Crystal record: SrPH (R3m)

The starting structure is a calculated one from the Open Quantum Materials Database.

Method
The geometry is from r2SCAN (VASP, 520 eV cutoff) under symmetry constraints. Single-point runs followed with the hybrid HSE06 (VASP).

Computing times, on virtual CPUs of a shared Intel Xeon server
Method | k-points | One run
r2SCAN (VASP) | 7×7×7 | not given
GLLB-SC (GPAW) | 7×7×7 | 23 s on 1 CPU
rMGGAC (VASP) | 7×7×7 | not given
HSE06 (VASP) | 4×4×4 | not given
B3PW91 (PySCF) | 4×4×4 | not given
RPA@r2SCAN (VASP) | n/a | not given
One run is the wall time to compute the 3-atom cell from scratch, at fixed geometry with those k-points, plus any analysis of its bands, orbitals and charges, which differs between methods. The RPA's time for a cell covers about twenty starts of its program, on the primitive cell and several k-meshes, which count as one run.

The formation energy's elemental references include orthorhombic P. A mobility here is the drift mobility that phonons alone allow, with no impurities, defects or alloy disorder; a Hall mobility can be 0.6 to 2 times that. It is from the Boltzmann equation at the r2SCAN geometry, with bands fitted to a separate HSE06 run and spin–orbit coupling added. The phonons and couplings are PBEsol's, as the program for them takes no meta-GGA. The phonons are adjusted to match the speeds of sound and zone-centre vibrations of r2SCAN (VASP), and PBEsol's permittivity is lowered by a rule tuned to measured ones. In tests with r2SCAN the mobility was 0.7 to 1.2 times the highest measured one for the purest crystals (Si, Ge, GaAs and InP). Across 33 crystals this ratio was typically 1.3, as it was with PBEsol, and between 0.8 and 5 in four cases out of five. A change of under about 10% can be numerical.

Structure
{"space_group": "R3m (No. 160, hexagonal axes)", "abc_angstrom": [4.659, 4.659, 10.031], "angles": [90, 90, 120], "sites": [["H", "3a", 0, 0, 0.356], ["P", "3a", 0, 0, 0.499], ["Sr", "3a", 0, 0, 0.9993]]}

Properties
Method | Band gap (eV) | Formation energy (eV/atom) | Volume per atom (Å³) | Electron mobility at 300 K (mean over directions), in cm²/(V s)
r2SCAN | 1.13 | −0.902 | 20.95 | 66.0
HSE06 | 1.56 | n/a | n/a | n/a

In r2SCAN the gap is indirect; the valence edge is mainly P p; the conduction edge is mainly Sr d and P p. GLLB-SC in the program GPAW disagrees on the band gap, giving 2.20 eV. Local-orbital PBEsol+D3 in the program SIESTA disagrees on the band gap, giving 0.53 eV.

Stability
At 0 K, r2SCAN finds no imaginary vibration at the zone centre. The RPA's numerical error is about 5 meV per atom in a crystal with a clear gap and 15 in one without, or at times three times that, so it doesn't resolve smaller differences. In RPA@r2SCAN (VASP), at the r2SCAN geometry, this crystal's formation energy from the elements is −0.869 eV/atom.